Relaxed structures: Bi4S3Te3

Biaxial strain was applied to Bi4S3Te3 in the (0001) plane. Positive strain is tensile. Indices refer to the conventional cell of the ordered crystal (R3m). The atoms and the rest of the lattice relaxed, so that the only stress is the imposed one.

Bi4S3Te3 (Cm), -3% biaxial strain in the (0001) plane, relaxed in r2SCAN+D3(BJ) (VASP):
{"group": "R3m", "cell": {"a": 4.069, "c": 61.371}, "sites": [["Bi", "3a", 0, 0, 0.1985], ["Bi", "3a", 0, 0, 0.3001], ["Bi", "3a", 0, 0, 0.6929], ["Bi", "3a", 0, 0, 0.806], ["S", "3a", 0, 0, 0.5018], ["S", "3a", 0, 0, 0.6105], ["S", "3a", 0, 0, 0.9962], ["Te", "3a", 0, 0, 0.1089], ["Te", "3a", 0, 0, 0.3898], ["Te", "3a", 0, 0, 0.8953]]}

Bi4S3Te3 (Cm), -3% biaxial strain in the (0001) plane, relaxed in rev-vdW-DF2 (VASP) (doubtful: it relaxed to a cell whose proportions differ from the given one's by over 8%):
{"group": "Cm", "cell": {"a": 7.085, "b": 4.09, "c": 20.352, "beta": 96.66}, "sites": [["Bi", "2a", 0.1933, 0.5, 0.0799], ["Bi", "2a", 0.1988, 0, 0.5967], ["Bi", "2a", 0.2998, 0, 0.8992], ["Bi", "2a", 0.3055, 0.5, 0.4167], ["S", "2a", 0.0017, 0.5, 0.5052], ["S", "2a", 0.1095, 0.5, 0.8283], ["S", "2a", 0.4963, 0.5, 0.9886], ["Te", "2a", 0.1077, 0, 0.3232], ["Te", "2a", 0.391, 0, 0.1729], ["Te", "2a", 0.3963, 0.5, 0.6891]]}

Bi4S3Te3 (Cm), -1.5% biaxial strain in the (0001) plane, relaxed in r2SCAN+D3(BJ) (VASP):
{"group": "Cm", "cell": {"a": 7.157, "b": 4.132, "c": 20.289, "beta": 96.75}, "sites": [["Bi", "2a", 0.193, 0.5, 0.0784], ["Bi", "2a", 0.1984, 0, 0.5957], ["Bi", "2a", 0.3001, 0, 0.8999], ["Bi", "2a", 0.3058, 0.5, 0.4181], ["S", "2a", 0.0017, 0.5, 0.5055], ["S", "2a", 0.1108, 0.5, 0.8319], ["S", "2a", 0.4963, 0.5, 0.9884], ["Te", "2a", 0.1088, 0, 0.3269], ["Te", "2a", 0.3899, 0, 0.1692], ["Te", "2a", 0.3952, 0.5, 0.686]]}

Bi4S3Te3 (Cm), -1.5% biaxial strain in the (0001) plane, relaxed in rev-vdW-DF2 (VASP) (doubtful: it relaxed to a cell whose proportions differ from the given one's by over 8%):
{"group": "Cm", "cell": {"a": 7.194, "b": 4.154, "c": 20.026, "beta": 96.88}, "sites": [["Bi", "2a", 0.1945, 0, 0.5832], ["Bi", "2a", 0.2003, 0.5, 0.1012], ["Bi", "2a", 0.3011, 0.5, 0.403], ["Bi", "2a", 0.3067, 0, 0.9203], ["S", "2a", 0.0038, 0, 0.0116], ["S", "2a", 0.3904, 0, 0.1716], ["S", "2a", 0.4983, 0, 0.4947], ["Te", "2a", 0.1036, 0, 0.3105], ["Te", "2a", 0.109, 0.5, 0.8271], ["Te", "2a", 0.3924, 0.5, 0.6768]]}

Bi4S3Te3 (Cm), +1.5% biaxial strain in the (0001) plane, relaxed in r2SCAN+D3(BJ) (VASP):
{"group": "Cm", "cell": {"a": 7.375, "b": 4.258, "c": 19.654, "beta": 97.18}, "sites": [["Bi", "2a", 0.1927, 0.5, 0.0779], ["Bi", "2a", 0.1986, 0, 0.5962], ["Bi", "2a", 0.2998, 0, 0.8991], ["Bi", "2a", 0.306, 0.5, 0.4183], ["S", "2a", 0.0018, 0.5, 0.5057], ["S", "2a", 0.1109, 0.5, 0.8325], ["S", "2a", 0.496, 0.5, 0.9879], ["Te", "2a", 0.1089, 0, 0.327], ["Te", "2a", 0.3897, 0, 0.1689], ["Te", "2a", 0.3954, 0.5, 0.6865]]}

Bi4S3Te3 (Cm), +1.5% biaxial strain in the (0001) plane, relaxed in rev-vdW-DF2 (VASP) (doubtful: it relaxed to a cell whose proportions differ from the given one's by over 8%):
{"group": "R3m", "cell": {"a": 4.28, "c": 57.592}, "sites": [["Bi", "3a", 0, 0, 0.1993], ["Bi", "3a", 0, 0, 0.2993], ["Bi", "3a", 0, 0, 0.6931], ["Bi", "3a", 0, 0, 0.8057], ["S", "3a", 0, 0, 0.5019], ["S", "3a", 0, 0, 0.6095], ["S", "3a", 0, 0, 0.9959], ["Te", "3a", 0, 0, 0.1077], ["Te", "3a", 0, 0, 0.3909], ["Te", "3a", 0, 0, 0.8969]]}

Bi4S3Te3 (Cm), +3% biaxial strain in the (0001) plane, relaxed in r2SCAN+D3(BJ) (VASP):
{"group": "R3m", "cell": {"a": 4.321, "c": 57.47}, "sites": [["Bi", "3a", 0, 0, 0.1988], ["Bi", "3a", 0, 0, 0.2995], ["Bi", "3a", 0, 0, 0.6925], ["Bi", "3a", 0, 0, 0.8061], ["S", "3a", 0, 0, 0.5019], ["S", "3a", 0, 0, 0.6109], ["S", "3a", 0, 0, 0.9958], ["Te", "3a", 0, 0, 0.1089], ["Te", "3a", 0, 0, 0.3895], ["Te", "3a", 0, 0, 0.8956]]}

Bi4S3Te3 (Cm), +3% biaxial strain in the (0001) plane, relaxed in rev-vdW-DF2 (VASP) (doubtful: it relaxed to a cell whose proportions differ from the given one's by over 8%):
{"group": "Cm", "cell": {"a": 7.523, "b": 4.343, "c": 19.011, "beta": 97.58}, "sites": [["Bi", "2a", 0.1942, 0, 0.5828], ["Bi", "2a", 0.201, 0.5, 0.1029], ["Bi", "2a", 0.3005, 0.5, 0.4016], ["Bi", "2a", 0.3071, 0, 0.9212], ["S", "2a", 0.0043, 0, 0.0128], ["S", "2a", 0.3905, 0, 0.1715], ["S", "2a", 0.498, 0, 0.4941], ["Te", "2a", 0.1029, 0, 0.3086], ["Te", "2a", 0.1092, 0.5, 0.8274], ["Te", "2a", 0.3923, 0.5, 0.6771]]}

Bi4S3Te3 (Cm), +3% biaxial strain in the (0001) plane, other dimensions held, relaxed in r2SCAN+D3(BJ) (VASP):
{"group": "Cm", "cell": {"a": 7.484, "b": 4.32, "c": 19.981, "beta": 97.17}, "sites": [["Bi", "2a", 0.1919, 0.5, 0.0761], ["Bi", "2a", 0.1981, 0, 0.5941], ["Bi", "2a", 0.3001, 0, 0.9007], ["Bi", "2a", 0.3068, 0.5, 0.4201], ["S", "2a", 0.002, 0.5, 0.5058], ["S", "2a", 0.1123, 0.5, 0.837], ["S", "2a", 0.496, 0.5, 0.9881], ["Te", "2a", 0.1105, 0, 0.3314], ["Te", "2a", 0.3881, 0, 0.1646], ["Te", "2a", 0.3941, 0.5, 0.6821]]}

Bi4S3Te3 (Cm), +3% biaxial strain in the (0001) plane, other dimensions held, relaxed in rev-vdW-DF2 (VASP) (doubtful: it relaxed to a cell whose proportions differ from the given one's by over 8%):
{"group": "Cm", "cell": {"a": 7.523, "b": 4.343, "c": 19.702, "beta": 97.32}, "sites": [["Bi", "2a", 0.1924, 0.5, 0.0777], ["Bi", "2a", 0.1986, 0, 0.5955], ["Bi", "2a", 0.2999, 0, 0.8997], ["Bi", "2a", 0.3062, 0.5, 0.4184], ["S", "2a", 0.0018, 0.5, 0.5054], ["S", "2a", 0.1111, 0.5, 0.8333], ["S", "2a", 0.4961, 0.5, 0.9884], ["Te", "2a", 0.1091, 0, 0.3271], ["Te", "2a", 0.3895, 0, 0.1687], ["Te", "2a", 0.3953, 0.5, 0.6858]]}
